Ni8Ag2Cu2SnSb3 (I4/mmm)

This crystal was modelled from Ni4AgCuSn2 (P4/mmm; itself made from Ni2CuSn by substitution) by replacing 75% of the Sn by Sb in an ordered pattern.

Method
The geometry is from PBEsol (VASP, 500 eV cutoff) under symmetry constraints. Values from the machine-learned potential PET-OMat-S follow a separate relaxation.

Computing times, on virtual CPUs of a shared server
Method | k-points | One run
PBEsol (VASP) | 6×6×6 | 2.7 min on 4 CPUs
PET-OMat-S | n/a | under 1 s on 1 CPU
One run is the wall time to compute the 16-atom cell from scratch, at fixed geometry with those k-points, plus any analysis of its bands, orbitals and charges, which differs between methods.

The density of states is a broadened average over interpolated bands, and can be 20% or more from the value at the Fermi level itself. The properties listed below are for a state with no moment on Ni. The k-mesh alone can make changes of about 3% in the density of states, so its trend here is hardly resolved.

Structure
data_Ni8Ag2Cu2SnSb3
_symmetry_space_group_name_H-M 'I4/mmm'
_symmetry_Int_Tables_number 139
_cell_length_a 6.001
_cell_length_b 6.001
_cell_length_c 12.027
_cell_angle_alpha 90
_cell_angle_beta 90
_cell_angle_gamma 90
loop_
_atom_site_label
_atom_site_fract_x
_atom_site_fract_y
_atom_site_fract_z
Ni1 0.245 0.245 0.1187
Cu1 0 0.5 0
Ag1 0 0 0.2559
Sb1 0 0 0
Sn1 0 0 0.5
Sb2 0 0.5 0.25

Properties
Property | Method and value
Formation energy (eV/atom) | PBEsol gives −0.096, PET-OMat-S gives −0.050
Volume per atom (Å³) | PBEsol gives 13.54, PET-OMat-S gives 14.12
Bulk modulus (GPa) | PET-OMat-S gives 135
Density of states within 0.4 eV of E_F (states/eV per atom) | PBEsol gives 0.54

It has no band gap in PBEsol, and the states at the Fermi level are mainly Ni d.

Stability
At 0 K, PET-OMat-S finds it unstable, with imaginary vibration in a supercell of 64 atoms (down to 28i cm⁻¹).